Relaxed structures: Zn4GeSiO8

In Zn4GeSiO8, every Ge atom was replaced by Sn or Hf. Each began in the structure of Zn4GeSiO8, and the atoms and the lattice relaxed within its symmetry.

Zn4GeSiO8 (I-4), relaxed in PBEsol:
{"group": "I-4", "cell": {"a": 7.072, "c": 6.534}, "sites": [["Ge", "2b", 0, 0, 0.5], ["O", "8g", 0.0154, 0.793, 0.3506], ["O", "8g", 0.0161, 0.6949, 0.8878], ["Si", "2d", 0, 0.5, 0.75], ["Zn", "8g", 0.1536, 0.2487, 0.1184]]}

Zn4SnSiO8 (I-4), held on the lattice of Zn4GeSiO8, relaxed in PBEsol:
{"group": "I-4", "cell": {"a": 7.072, "c": 6.534}, "sites": [["O", "8g", 0.01, 0.7662, 0.3472], ["O", "8g", 0.0149, 0.7024, 0.8753], ["Si", "2d", 0, 0.5, 0.75], ["Sn", "2b", 0, 0, 0.5], ["Zn", "8g", 0.1489, 0.2488, 0.11]]}
